Relaxed structures: Fe3Ge

In Fe3Ge, a fraction x of the Ge atoms was replaced by Ga. Every composition used one cell of 16 atoms with 4 of these sites, and the atoms and the lattice relaxed.

Fe3Ge (Cmcm), spin-polarized, relaxed in PBEsol (GPAW):
{"group": "Cmcm", "cell": {"a": 5.077, "b": 8.793, "c": 4.16}, "sites": [["Fe", "4c", 0, 0.1626, 0.75], ["Fe", "8g", 0.244, 0.0814, 0.25], ["Ge", "4c", 0, 0.3333, 0.25]]}

Fe6GaGe (Amm2), spin-polarized, relaxed in PBEsol (GPAW):
{"group": "Amm2", "cell": {"a": 4.143, "b": 5.1, "c": 8.834}, "sites": [["Fe", "2a", 0, 0, 0.8386], ["Fe", "2b", 0.5, 0, 0.1611], ["Fe", "4d", 0, 0.2419, 0.0806], ["Fe", "4e", 0.5, 0.2414, 0.9195], ["Ga", "2a", 0, 0, 0.3333], ["Ge", "2b", 0.5, 0, 0.6667]]}

Fe3Ga (Cmcm), spin-polarized, relaxed in PBEsol (GPAW):
{"group": "Cmcm", "cell": {"a": 5.123, "b": 8.871, "c": 4.14}, "sites": [["Fe", "4c", 0, 0.16, 0.75], ["Fe", "8g", 0.2401, 0.08, 0.25], ["Ga", "4c", 0, 0.3333, 0.25]]}
